Trigonal GeVN2 from first principles

This crystal was modelled from PbTiN2 (R-3m; itself made from ScN by substitution) by replacing Ti by V, then replacing Pb by Ge.

Method
Structure relaxed by PBEsol in the program VASP. Relaxed separately: the machine-learned potential PET-OMat-S.

Computing times, on virtual CPUs of a shared server
Method | k-points | One run
PBEsol (VASP) | 16×16×16 | 2.9 min on 8 CPUs
PET-OMat-S | n/a | under 1 s on 1 CPU
One run is the wall time to compute the 4-atom cell from scratch, at fixed geometry with those k-points, plus any analysis of its bands, orbitals and charges, which differs between methods.

A machine-learned potential finds that this structure, once disturbed, distorts and gains at least 167 meV per atom. The density of states is a broadened average over interpolated bands, and can be 20% or more from the value at the Fermi level itself. The Fermi velocity is from interpolated bands, which at times puts it 10 to 20% too low. Bulk GeVN2 was computed with parallel spins. At its relaxed geometry under PBEsol, one antiparallel start ends about 25 meV per magnetic atom higher, and no other order was tried.

Structure
The crystal is trigonal (R-3m). Its primitive cell in extended XYZ format, in Å:
4
Lattice="-2.9172 0 0 1.4586 -2.5264 0 1.4586 0.8421 5.3222" pbc="T T T"
N 0 -1.684 1.206
N 0 0 4.116
V 0 0 0
Ge 1.459 -0.842 2.661

Properties
Property | Method and value
Formation energy (eV/atom) | PBEsol gives −0.261, PET-OMat-S gives −0.141
Spin moment per atom (μB) | PBEsol gives 0.22
Volume per atom (Å³) | PBEsol gives 9.81, PET-OMat-S gives 10.31
Bulk modulus (GPa) | PET-OMat-S gives 119
Density of states at E_F (states/eV per atom) | PBEsol gives 0.46
Mean Fermi velocity (10⁵ m/s) | PBEsol gives 2.8

It has no band gap in PBEsol, and the states at the Fermi level are mainly V d.

Stability
At 0 K, PET-OMat-S finds it unstable, with imaginary vibration at the zone centre (down to 89i cm⁻¹).